Relaxed structures: CdTe

In CdTe, every Cd atom was replaced by Mg, Zn or Hg. Each began in the structure of CdTe, and the atoms and the lattice relaxed within its symmetry.

CdTe (P63mc), relaxed in PBE (Quantum ESPRESSO):
{"group": "P6_3mc", "cell": {"a": 4.682, "c": 7.677}, "sites": [["Cd", "2b", "1/3", "2/3", 0.4998], ["Te", "2b", "1/3", "2/3", 0.1253]]}

HgTe (P63mc), held on the lattice of CdTe, relaxed in PBE (Quantum ESPRESSO):
{"group": "P6_3mc", "cell": {"a": 4.682, "c": 7.678}, "sites": [["Hg", "2b", "1/3", "2/3", 0.4998], ["Te", "2b", "1/3", "2/3", 0.1252]]}
